Crystal record: Li5EuIn (Pnma)

The starting structure is that of EuAg5In (Pnma), with Ag replaced by Li.

VASP relaxed the atoms and the lattice in PBE+U, with PBE PAW potentials (Li_sv, In_d, Eu), a 520 eV cutoff, Gaussian smearing of 0.1 eV, U = 6 eV on Eu f and 3×5×2 k-points along the computed cell's own vectors. The spins are collinear and spin–orbit coupling is left out, so no moment has an orbital part. An atom's moment is the part within a sphere round it, so the atoms' moments needn't add up to the cell's. In a test, a search of spin orders like the one below ended with antiparallel spins for three in four known antiferromagnets, and with parallel ones for seven in eight ferromagnets.

Computing times, on virtual CPUs of a shared Intel Xeon server
Method | k-points | Work | Runs | Total CPU time
PBE+U (VASP) | 3×5×2 | 1 cell of 28 atoms, relaxed | 7 | 13 h
A total includes any relaxation, mostly from another method's geometry, and further runs for band edges, spin states, other properties or references, whose cells and meshes can differ.

The PBE+U formation energy is against the pure elements, each relaxed by the same method, and has no fitted corrections. In a test on known compounds, such values lay typically 0.05 eV per atom from measured enthalpies, and over 0.18 in one case of ten. It doesn't show whether the crystal is stable against other compounds.

The crystal is orthorhombic (Pnma). Its 28-atom cell in extended XYZ format, in Å:
28
Lattice="9.5192 0 0 0 5.6774 0 0 0 11.6908" pbc="T T T"
Li 5.755 1.419 5.71
Li 8.523 4.258 11.555
Li 0.996 1.419 0.136
Li 3.764 4.258 5.981
Li 1.761 1.419 3.05
Li 2.998 4.258 8.895
Li 6.521 1.419 2.796
Li 7.758 4.258 8.641
Li 5.352 0.07 8.149
Li 8.927 5.607 2.303
Li 0.592 2.768 9.387
Li 4.167 2.909 3.542
Li 4.167 5.607 3.542
Li 0.592 0.07 9.387
Li 8.927 2.909 2.303
Li 5.352 2.768 8.149
Li 9.07 1.419 4.863
Li 5.209 4.258 10.709
Li 4.31 1.419 0.982
Li 0.449 4.258 6.828
In 8.097 1.419 7.553
In 6.182 4.258 1.708
In 3.338 1.419 9.983
In 1.422 4.258 4.138
Eu 2.238 1.419 6.585
Eu 2.522 4.258 0.739
Eu 6.997 1.419 10.951
Eu 7.282 4.258 5.106

Spin moments in μB, in the same order of atoms:
PBE+U: 0.00 0.00 0.00 0.00 0.00 0.00 0.00 0.00 0.00 0.00 0.00 0.00 0.00 0.00 0.00 0.00 0.00 0.00 0.00 0.00 0.00 0.00 0.00 0.00 6.79 −6.79 6.79 −6.79

Property | Method and value
Net spin moment of the 28-atom cell | PBE+U gives 0.00 μB
Formation energy | PBE+U gives −0.141 eV/atom
Volume | PBE+U gives 22.57 Å³ per atom

In PBE+U the state given has antiparallel spins that cancel, and no gap or one of under 0.1 eV. Its spins started with sizes of 7 μB on Eu. The crystal was first relaxed from a start with parallel spins, and two other patterns of signs were then tried at that geometry. The lower lay 5 meV per atom of Eu below the first state, so it was relaxed in its turn and is the one given. The first had parallel spins, with a net moment of 29.40 μB for this cell. So small a difference leaves the true order open. The relaxation kept the symmetry of the atoms and their starting spins. Any distortions of under 0.02 Å were then averaged out.